Relaxed structures: As2Te3

In As2Te3, one Te atom in 18 (site 3 of 3) was replaced by B, Y or Lu. All runs used one cell of 30 atoms, in which the atoms and the lattice relaxed.

B substituting for Te (site 3 of 3) in As2Te3 (C2/m), 1 in 18, relaxed in r2SCAN+D3(BJ):
30
Lattice="7.317 5.901 0.107 -7.317 5.901 -0.107 -0.733 0 9.9918" pbc="T T T"
Te -1.854 3.907 0.286
Te -1.854 7.895 0.286
Te 5.395 5.901 0.369
As -4.522 3.986 1.254
As -4.522 7.816 1.254
As 2.87 5.901 1.484
Te 0.291 1.979 2.918
Te 0.281 5.901 2.9
Te 0.291 9.823 2.918
Te -3.515 5.901 3.172
Te 3.813 3.947 3.334
Te 3.813 7.855 3.334
As -5.891 5.901 4.299
As 1.417 3.912 4.414
As 1.417 7.89 4.414
As -1.931 4.218 5.821
As 5.372 5.901 5.782
As -1.931 7.584 5.821
Te -4.472 3.927 6.441
Te -4.472 7.875 6.441
Te 2.889 5.901 6.688
B -2.014 5.901 7.042
Te -0.942 2.022 7.22
Te -0.942 9.78 7.22
As 3.648 3.948 8.602
As 3.648 7.854 8.602
As -3.225 5.901 8.675
Te 1.12 3.951 9.628
Te -6.295 5.901 9.632
Te 1.12 7.851 9.628

B substituting for Te (site 3 of 3) in As2Te3 (C2/m), 1 in 18, relaxed in rVV10:
30
Lattice="7.1549 6.1354 -0.1041 -7.1549 6.1354 0.1041 -1.0085 0 10.2173" pbc="T T T"
Te 5.369 6.135 0.272
Te -1.743 4.073 0.355
Te -1.743 8.198 0.355
As -4.463 4.112 1.415
As -4.463 8.159 1.415
As 2.791 6.135 1.519
Te 0.131 2.071 2.866
Te 0.121 6.135 2.892
Te 0.131 10.2 2.866
Te 3.728 4.079 3.375
Te -3.466 6.135 3.419
Te 3.728 8.192 3.375
As 1.247 4.062 4.461
As -5.927 6.135 4.535
As 1.247 8.209 4.461
As 5.082 6.135 5.736
As -2.061 4.437 6.026
As -2.061 7.834 6.026
Te -4.68 4.088 6.677
Te 2.547 6.135 6.7
Te -4.68 8.183 6.677
B -2.209 6.135 7.245
Te -1.02 2.126 7.413
Te -1.02 10.145 7.413
As 3.347 4.107 8.681
As 3.347 8.164 8.681
As -3.472 6.135 8.918
Te 0.787 4.152 9.771
Te 0.787 8.119 9.771
Te -6.512 6.135 9.944

Y substituting for Te (site 3 of 3) in As2Te3 (C2/m), 1 in 18, relaxed in r2SCAN+D3(BJ):
30
Lattice="7.2198 5.9771 0.1766 -7.2198 5.9771 -0.1766 -0.6188 0 10.0663" pbc="T T T"
Te -1.788 3.879 0.103
Te -1.788 8.075 0.103
Te 5.359 5.977 0.384
As -4.377 4.118 1.513
As 2.83 5.977 1.512
As -4.377 7.836 1.513
Te 0.208 1.952 2.698
Te 0.208 10.003 2.698
Te 0.231 5.977 2.822
Te -3.417 5.977 3.178
Te 3.72 4.011 3.419
Te 3.72 7.943 3.419
As -6.463 5.977 4.215
As 1.282 4.115 4.451
As 1.282 7.84 4.451
As 5.71 5.977 5.696
As -1.571 4.111 6.001
As -1.571 7.843 6.001
Te -4.182 3.928 6.413
Te -4.182 8.026 6.413
Te 1.878 5.977 6.516
Te -0.721 1.94 7.179
Te -0.721 10.015 7.179
As -3.823 5.977 8.118
Y -0.754 5.977 8.28
As 3.78 3.994 8.773
As 3.78 7.96 8.773
Te -5.977 5.977 9.628
Te 1.221 3.971 9.771
Te 1.221 7.983 9.771

Y substituting for Te (site 3 of 3) in As2Te3 (C2/m), 1 in 18, relaxed in rVV10:
30
Lattice="7.221 6.1381 0.0363 -7.221 6.1381 -0.0363 -0.8192 0 10.2563" pbc="T T T"
Te -1.745 4.019 0.171
Te -1.745 8.257 0.171
Te 5.425 6.138 0.295
As 2.834 6.138 1.513
As -4.385 4.239 1.642
As -4.385 8.037 1.642
Te 0.116 2.016 2.723
Te 0.116 10.26 2.723
Te 0.152 6.138 2.782
Te -3.45 6.138 3.375
Te 3.717 4.114 3.464
Te 3.717 8.162 3.464
As -6.565 6.138 4.428
As 1.188 4.22 4.477
As 1.188 8.057 4.477
As 5.543 6.138 5.661
As -1.711 4.261 6.126
As -1.711 8.015 6.126
Te -4.393 4.036 6.582
Te 1.734 6.138 6.628
Te -4.393 8.24 6.582
Te -0.836 2.017 7.313
Te -0.836 10.259 7.313
As -4.027 6.138 8.325
Y -0.919 6.138 8.454
As 3.628 4.094 8.852
As 3.628 8.182 8.852
Te 1.025 4.078 9.892
Te -6.223 6.138 9.901
Te 1.025 8.198 9.892

Lu substituting for Te (site 3 of 3) in As2Te3 (C2/m), 1 in 18, relaxed in r2SCAN+D3(BJ):
30
Lattice="7.1883 5.9596 0.1636 -7.1883 5.9596 -0.1636 -0.63 0 10.0569" pbc="T T T"
Te -1.772 3.897 0.087
Te -1.772 8.022 0.087
Te 5.344 5.96 0.376
As -4.371 4.106 1.516
As 2.819 5.96 1.506
As -4.371 7.813 1.516
Te 0.189 1.956 2.683
Te 0.189 9.963 2.683
Te 0.218 5.96 2.818
Te -3.422 5.96 3.189
Te 3.706 4.003 3.416
Te 3.706 7.916 3.416
As -6.468 5.96 4.219
As 1.259 4.102 4.448
As 1.259 7.817 4.448
As 5.65 5.96 5.684
As -1.538 4.13 6.039
As -1.538 7.789 6.039
Te -4.158 3.922 6.401
Te -4.158 7.998 6.401
Te 1.83 5.96 6.528
Te -0.706 1.93 7.18
Te -0.706 9.99 7.18
As -3.788 5.96 8.135
Lu -0.75 5.96 8.262
As 3.751 3.975 8.747
As 3.751 7.945 8.747
Te -5.968 5.96 9.627
Te 1.184 3.969 9.737
Te 1.184 7.951 9.737

Lu substituting for Te (site 3 of 3) in As2Te3 (C2/m), 1 in 18, relaxed in rVV10:
30
Lattice="7.1327 6.1588 -0.028 -7.1327 6.1588 0.028 -0.8982 0 10.2808" pbc="T T T"
Te -1.711 4.075 0.17
Te 5.385 6.159 0.239
Te -1.711 8.243 0.17
As 2.8 6.159 1.504
As -4.357 4.271 1.691
As -4.357 8.047 1.691
Te 0.062 2.032 2.709
Te 0.062 10.285 2.709
Te 0.116 6.159 2.784
Te -3.449 6.159 3.448
Te 3.653 4.123 3.466
Te 3.653 8.195 3.466
As 1.119 4.241 4.504
As -6.6 6.159 4.491
As 1.119 8.076 4.504
As 5.333 6.159 5.58
As -1.704 4.301 6.207
As -1.704 8.017 6.207
Te -4.396 4.062 6.608
Te 1.657 6.159 6.631
Te -4.396 8.255 6.608
Te -0.869 2.008 7.312
Te -0.869 10.309 7.312
As -3.99 6.159 8.376
Lu -0.934 6.159 8.471
As 3.504 4.096 8.827
As 3.504 8.222 8.827
Te 0.911 4.09 9.878
Te -6.214 6.159 9.946
Te 0.911 8.228 9.878
